Relaxed structures: Ca5Zn4Ge

The outermost plane of Ca on both faces of a (110) film of Ca5Zn4Ge was replaced by Li, Mg or Sr. The film has 40 atoms in its cell. They relaxed, at the in-plane lattice that an earlier step gave it.

A (110) film of Ca5Zn4Ge, about 10 Å thick (on the ordered crystal's own axes), relaxed in PBEsol:
40
Lattice="18.2351 0 0 0 5.0576 0 0 0 20.5862" pbc="T T F"
Ca 0 2.529 6.264
Ca 3.679 2.529 6.316
Ca 14.556 2.529 6.316
Ca 7.422 2.529 6.442
Ca 10.813 2.529 6.442
Ge 9.118 0 6.489
Zn 1.817 0 6.793
Zn 5.48 0 6.811
Zn 12.755 0 6.811
Zn 16.418 0 6.793
Zn 1.805 2.529 8.664
Zn 16.43 2.529 8.664
Zn 5.433 2.529 8.754
Zn 12.802 2.529 8.754
Ca 0 0 9.12
Ca 3.651 0 9.116
Ca 7.34 0 9.089
Ca 10.896 0 9.089
Ca 14.584 0 9.116
Ge 9.118 2.529 9.056
Ge 9.118 0 11.531
Ca 0 2.529 11.466
Ca 3.651 2.529 11.471
Ca 7.34 2.529 11.497
Ca 10.896 2.529 11.497
Ca 14.584 2.529 11.471
Zn 5.433 0 11.832
Zn 12.802 0 11.832
Zn 1.805 0 11.922
Zn 16.43 0 11.922
Zn 1.817 2.529 13.793
Zn 5.48 2.529 13.775
Zn 12.755 2.529 13.775
Zn 16.418 2.529 13.793
Ca 7.422 0 14.144
Ca 10.813 0 14.144
Ge 9.118 2.529 14.097
Ca 0 0 14.322
Ca 3.679 0 14.27
Ca 14.556 0 14.27

A (110) film of Ca5Zn4Ge, about 10 Å thick (on the ordered crystal's own axes), with Li for the outermost Ca, relaxed in PBEsol:
40
Lattice="18.2351 0 0 0 5.0576 0 0 0 21.0571" pbc="T T F"
Li 0 2.529 6.858
Li 3.647 2.529 6.89
Li 14.588 2.529 6.89
Li 7.331 2.529 6.953
Li 10.904 2.529 6.953
Zn 1.655 0 7.168
Zn 5.526 0 7.185
Ge 9.118 0 7.183
Zn 12.709 0 7.185
Zn 16.58 0 7.168
Zn 1.775 2.529 8.82
Zn 16.46 2.529 8.82
Zn 5.419 2.529 8.895
Zn 12.816 2.529 8.895
Ge 9.118 2.529 8.969
Ca 3.617 0 9.394
Ca 14.618 0 9.394
Ca 0 0 9.488
Ca 7.3 0 9.454
Ca 10.935 0 9.454
Ca 0 2.529 11.57
Ca 7.3 2.529 11.603
Ca 10.935 2.529 11.603
Ca 3.617 2.529 11.663
Ca 14.618 2.529 11.663
Ge 9.118 0 12.088
Zn 1.775 0 12.237
Zn 5.419 0 12.162
Zn 12.816 0 12.162
Zn 16.46 0 12.237
Zn 1.655 2.529 13.889
Zn 5.526 2.529 13.872
Ge 9.118 2.529 13.875
Zn 12.709 2.529 13.872
Zn 16.58 2.529 13.889
Li 7.331 0 14.104
Li 10.904 0 14.104
Li 0 0 14.2
Li 3.647 0 14.167
Li 14.588 0 14.167

A (110) film of Ca5Zn4Ge, about 10 Å thick (on the ordered crystal's own axes), with Mg for the outermost Ca, relaxed in PBEsol:
40
Lattice="18.2351 0 0 0 5.0576 0 0 0 21.0571" pbc="T T F"
Ge 9.118 0 6.819
Mg 7.544 2.529 6.903
Mg 10.692 2.529 6.903
Zn 1.808 0 6.997
Zn 16.427 0 6.997
Mg 0 2.529 7.009
Mg 3.499 2.529 6.971
Mg 14.736 2.529 6.971
Zn 5.385 0 7.078
Zn 12.85 0 7.078
Zn 5.48 2.529 8.868
Zn 12.755 2.529 8.868
Zn 1.811 2.529 9.159
Zn 16.424 2.529 9.159
Ca 0 0 9.343
Ca 7.334 0 9.308
Ca 10.901 0 9.308
Ge 9.118 2.529 9.26
Ca 3.671 0 9.38
Ca 14.564 0 9.38
Ca 0 2.529 11.714
Ca 3.671 2.529 11.677
Ca 7.334 2.529 11.749
Ca 10.901 2.529 11.749
Ca 14.564 2.529 11.677
Ge 9.118 0 11.797
Zn 1.811 0 11.898
Zn 16.424 0 11.898
Zn 5.48 0 12.189
Zn 12.755 0 12.189
Mg 0 0 14.048
Zn 5.385 2.529 13.979
Zn 12.85 2.529 13.979
Mg 3.499 0 14.086
Mg 14.736 0 14.086
Zn 1.808 2.529 14.06
Zn 16.427 2.529 14.06
Mg 7.544 0 14.154
Mg 10.692 0 14.154
Ge 9.118 2.529 14.238

A (110) film of Ca5Zn4Ge, about 10 Å thick (on the ordered crystal's own axes), with Sr for the outermost Ca, relaxed in PBEsol:
40
Lattice="18.2351 0 0 0 5.0576 0 0 0 21.0571" pbc="T T F"
Sr 0 2.529 6.206
Sr 3.665 2.529 6.291
Sr 14.57 2.529 6.291
Sr 7.349 2.529 6.41
Sr 10.886 2.529 6.41
Ge 9.118 0 6.835
Zn 1.791 0 7.049
Zn 16.444 0 7.049
Zn 5.467 0 7.091
Zn 12.768 0 7.091
Zn 1.771 2.529 8.848
Zn 16.464 2.529 8.848
Zn 5.419 2.529 8.96
Zn 12.816 2.529 8.96
Ge 9.118 2.529 9.217
Ca 0 0 9.386
Ca 3.63 0 9.365
Ca 7.336 0 9.361
Ca 10.899 0 9.361
Ca 14.605 0 9.365
Ca 0 2.529 11.671
Ca 3.63 2.529 11.692
Ca 7.336 2.529 11.696
Ca 10.899 2.529 11.696
Ca 14.605 2.529 11.692
Ge 9.118 0 11.84
Zn 5.419 0 12.097
Zn 12.816 0 12.097
Zn 1.771 0 12.209
Zn 16.464 0 12.209
Zn 1.791 2.529 14.008
Zn 5.467 2.529 13.966
Zn 12.768 2.529 13.966
Zn 16.444 2.529 14.008
Ge 9.118 2.529 14.222
Sr 7.349 0 14.647
Sr 10.886 0 14.647
Sr 3.665 0 14.766
Sr 14.57 0 14.766
Sr 0 0 14.851
